Crystal record: PtAg3 (P-6m2)

The starting structure is a calculated one from the Alexandria database (agm003190322).

Structure relaxed by r2SCAN in our DFT code. Also run on that structure: the hybrid HISS (our DFT code). Relaxed separately: PBEsol (our DFT code) and the machine-learned potential PET-MAD-S 1.6.

Computing times, on virtual CPUs of a shared AMD EPYC server
Method | k-points | One run
r2SCAN (our DFT code) | 16×16×4 | 66 s on 1 CPU
r2SCAN (VASP) | 16×16×4 | not given
PBEsol (our DFT code) | 16×16×4 | 26 s on 1 CPU
OFR2 (VASP) | 16×16×4 | not given
r2SCAN+D3(BJ)-ATM+SOC (our DFT code) | 16×16×4 | 1.8 min on 1 CPU
HSE06 (our DFT code) | 15×15×4 | 1.9 min on 8 CPUs
HISS (our DFT code) | 15×15×4 | 2 min on 8 CPUs
PET-MAD-S 1.6 | n/a | under 1 s on 1 CPU
One run is the wall time to compute the 4-atom cell from scratch, at fixed geometry with those k-points, plus any analysis of its bands, orbitals and charges, which differs between methods.

HISS tends to make a metal's bands too wide and its moments too large, so a GGA is often nearer to measurement. HISS is a doubly range-separated hybrid on PBE, with exact exchange only at middle range. The density of states is a broadened average over interpolated bands, and can be 20% or more from the value at the Fermi level itself.

{"space_group": "P-6m2 (No. 187)", "abc_angstrom": [2.827, 2.827, 9.581], "angles": [90, 90, 120], "sites": [["Ag", "1f", 0.6667, 0.3333, 0.5], ["Ag", "2g", 0, 0, 0.247], ["Pt", "1e", 0.6667, 0.3333, 0]]}

Method | Formation energy (eV/atom) | Bulk modulus (GPa) | Density of states within 0.4 eV of E_F (states/eV per atom) | Shear modulus (GPa)
r2SCAN | −0.033 | n/a | 0.32 | n/a
PBEsol | −0.015 | 154 | 0.34 | 50
PET-MAD-S 1.6 | −0.019 | 119 | n/a | 37
HISS | n/a | n/a | 0.27 | n/a

At 0 K, PBEsol finds no imaginary vibration at the zone centre.